Relaxed structures: MoSe2

In a sheet of MoSe2, every Mo atom was replaced by Nb, Ta or W. Each began in the structure of MoSe2, and the atoms and the in-plane lattice relaxed within its symmetry.

A sheet of TaSe2, held on the lattice of MoSe2, relaxed in PBEsol (VASP):
3
Lattice="3.2689 0 0 -1.6345 2.831 0 0 0 16.3449" pbc="T T F"
Se 0 1.887 6.447
Ta 1.634 0.944 8.172
Se 0 1.887 9.897
